HfTaGaC (P-3m1)

The starting structure is a calculated one, made by putting other elements into a structure from the Materials Project or the Crystallography Open Database and relaxing it with the learned potential PET-OMat.

Structure relaxed by r2SCAN in our DFT code. Relaxed separately: PBEsol (our DFT code) and the machine-learned potential SevenNet-0.

Computing times, on virtual CPUs of a shared Intel Xeon server
Method | k-points | One run
r2SCAN (our DFT code) | 13×13×3 | 2 min on 1 CPU
r2SCAN (VASP) | 13×13×3 | not given
PBEsol (our DFT code) | 13×13×3 | 66 s on 1 CPU
r2SCAN+SOC (our DFT code) | 13×13×3 | 1.8 min on 2 CPUs
HSE06 (our DFT code) | 12×12×3 | 2.1 min on 8 CPUs
HSE12s (our DFT code) | 12×12×3 | 73 s on 8 CPUs
SevenNet-0 | n/a | under 1 s on 1 CPU
One run is the wall time to compute the 8-atom cell from scratch, at fixed geometry with those k-points, plus any analysis of its bands, orbitals and charges, which differs between methods.

The formation energy's elemental references include diamond-cubic C. The density of states is a broadened average over interpolated bands, and can be 20% or more from the value at the Fermi level itself.

The crystal is trigonal (P-3m1). Its primitive cell in extended XYZ format, in Å:
8
Lattice="3.1939 0 0 -1.5969 2.766 0 0 0 13.7073" pbc="T T T"
C 0 0 0
C 0 0 6.854
Ga 0 1.844 10.197
Ga 1.597 0.922 3.511
Hf 0 1.844 1.27
Hf 1.597 0.922 12.437
Ta 0 1.844 5.665
Ta 1.597 0.922 8.043

At 0 K, PBEsol finds no imaginary vibration at the zone centre.

Property | Method and value
Formation energy (eV/atom) | r2SCAN gives −0.732, PBEsol gives −0.700, SevenNet-0 gives −0.655
Volume per atom (Å³) | r2SCAN gives 15.14, PBEsol gives 14.89, SevenNet-0 gives 15.52
Bulk modulus (GPa) | PBEsol gives 176, SevenNet-0 gives 134
Density of states at E_F (states/eV per atom) | r2SCAN gives 0.28, PBEsol gives 0.28
Shear modulus (GPa) | PBEsol gives 120, SevenNet-0 gives 54
Debye temperature from elasticity (K) | PBEsol gives 418, SevenNet-0 gives 287
Highest phonon at Γ (cm⁻¹) | PBEsol gives 664, SevenNet-0 gives 571

It has no band gap in r2SCAN, and the states at the Fermi level are mainly Ta d and Hf d. It has none in HSE06 or HSE12s either.